Relaxed structures: Na3AgO2

In Na3AgO2, every Na atom was replaced by K, Rb or Cs. Each began in the structure of Na3AgO2, and the atoms and the lattice relaxed within its symmetry.

Na3AgO2 (Ibam), relaxed in MS0 (VASP):
{"group": "Ibam", "cell": {"a": 5.425, "b": 10.801, "c": 5.888}, "sites": [["Ag", "4d", 0, 0.5, 0], ["Na", "4a", 0, 0, 0.25], ["Na", "8g", 0, 0.2602, 0.25], ["O", "8j", 0.2264, 0.1353, 0.5]]}

Na3AgO2 (Ibam), relaxed in vdW-DF-cx (SIESTA):
{"group": "Ibam", "cell": {"a": 5.504, "b": 10.984, "c": 5.969}, "sites": [["Ag", "4d", 0, 0.5, 0], ["Na", "4a", 0, 0, 0.25], ["Na", "8g", 0, 0.2612, 0.25], ["O", "8j", 0.2271, 0.135, 0.5]]}

K3AgO2 (Ibam), relaxed in PBEsol (our DFT code):
{"group": "Ibam", "cell": {"a": 6.0, "b": 11.827, "c": 6.783}, "sites": [["Ag", "4d", 0, 0.5, 0], ["K", "4a", 0, 0, 0.25], ["K", "8g", 0, 0.2633, 0.25], ["O", "8j", 0.2438, 0.3763, 0]]}

K3AgO2 (Ibam), relaxed in vdW-DF-cx (SIESTA):
{"group": "Ibam", "cell": {"a": 6.046, "b": 11.929, "c": 6.775}, "sites": [["Ag", "4d", 0, 0.5, 0], ["K", "4a", 0, 0, 0.25], ["K", "8g", 0, 0.2626, 0.25], ["O", "8j", 0.2472, 0.3752, 0]]}

Rb3AgO2 (Ibam), unstable to distortion according to a learned potential, relaxed in PBEsol (our DFT code):
{"group": "Ibam", "cell": {"a": 6.316, "b": 12.333, "c": 7.211}, "sites": [["Ag", "4d", 0, 0.5, 0], ["O", "8j", 0.2319, 0.3823, 0], ["Rb", "4a", 0, 0, 0.25], ["Rb", "8g", 0, 0.2696, 0.25]]}

Rb3AgO2 (Ibam), unstable to distortion according to a learned potential, relaxed in vdW-DF-cx (SIESTA):
{"group": "Ibam", "cell": {"a": 6.349, "b": 12.398, "c": 7.165}, "sites": [["Ag", "4d", 0, 0.5, 0], ["O", "8j", 0.2361, 0.3806, 0], ["Rb", "4a", 0, 0, 0.25], ["Rb", "8g", 0, 0.2676, 0.25]]}

Cs3AgO2 (Ibam), unstable to distortion according to a learned potential, relaxed in PBEsol (our DFT code):
{"group": "Ibam", "cell": {"a": 6.709, "b": 13.165, "c": 7.643}, "sites": [["Ag", "4d", 0, 0.5, 0], ["Cs", "4a", 0, 0, 0.25], ["Cs", "8g", 0, 0.2834, 0.25], ["O", "8j", 0.2164, 0.3909, 0]]}

Cs3AgO2 (Ibam), unstable to distortion according to a learned potential, relaxed in MS0 (VASP):
{"group": "Ibam", "cell": {"a": 6.805, "b": 13.572, "c": 7.92}, "sites": [["Ag", "4d", 0, 0.5, 0], ["Cs", "4a", 0, 0, 0.25], ["Cs", "8g", 0, 0.2892, 0.25], ["O", "8j", 0.2116, 0.393, 0]]}

Cs3AgO2 (Ibam), unstable to distortion according to a learned potential, relaxed in vdW-DF-cx (SIESTA):
{"group": "Ibam", "cell": {"a": 6.704, "b": 13.081, "c": 7.533}, "sites": [["Ag", "4d", 0, 0.5, 0], ["Cs", "4a", 0, 0, 0.25], ["Cs", "8g", 0, 0.2787, 0.25], ["O", "8j", 0.2224, 0.3879, 0]]}
